NiMoB (P4/nbm)

NiMoB was derived from Mo2B (I4/mcm) by making a 2 + 2 superlattice of Mo and Cr (001) planes, then replacing Cr by Ni.

Method
Our DFT code relaxed the cell in r2SCAN, with our DFT code's soft PAW datasets, plane waves to 500 eV, Gaussian smearing of 0.1 eV. That geometry also served for the hybrid HSE06 (our DFT code). A copy was also relaxed with PBEsol (our DFT code) and the machine-learned potential PET-OMat-S.

Computing times, on virtual CPUs of a shared AMD EPYC server
Method | k-points | One run
r2SCAN (our DFT code) | 6×6×4 | 71 s on 2 CPUs
r2SCAN (VASP) | 6×6×4 | not given
PBEsol (our DFT code) | 6×6×4 | 71 s on 1 CPU
r2SCAN (our DFT code, second run) | 6×6×4 | 49 s on 2 CPUs
HISS (our DFT code) | 6×6×4 | 91 s on 12 CPUs
HSE06 (our DFT code) | 6×6×4 | 74 s on 12 CPUs
PET-OMat-S | n/a | under 1 s on 1 CPU
One run is the wall time to compute the 24-atom cell from scratch, at fixed geometry with those k-points, plus any analysis of its bands, orbitals and charges, which differs between methods.

The properties listed below are for a state with no moment on Ni. HSE06 tends to make a metal's bands too wide and its moments too large, so a GGA is often nearer to measurement. The density of states is a broadened average over interpolated bands, and can be 20% or more from the value at the Fermi level itself.

Structure
{"space_group": "P4/nbm (No. 125, origin choice 1)", "abc_angstrom": [5.274, 5.274, 9.013], "angles": [90, 90, 90], "sites": [["B", "2a", 0, 0, 0], ["B", "2b", 0, 0, 0.5], ["B", "4g", 0, 0, 0.2077], ["Ni", "8m", 0.1676, 0.3324, 0.1148], ["Mo", "8m", 0.3321, 0.1679, 0.3623]]}

Properties
Property | r2SCAN | HSE06 | PBEsol | PET-OMat-S
Formation energy (eV/atom) | −0.199 | n/a | −0.258 | −0.217
Volume per atom (Å³) | 10.44 | n/a | 10.32 | 10.57
Bulk modulus (GPa) | n/a | n/a | n/a | 255
Density of states within 0.4 eV of E_F (states/eV per atom) | 0.71 | 0.49 | 0.73 | n/a

It has no band gap in r2SCAN, and the states at the Fermi level are mainly Ni d and Mo d. It has none in HISS or HSE06 either.

Stability
At 0 K, PET-OMat-S finds no imaginary vibration at the zone centre.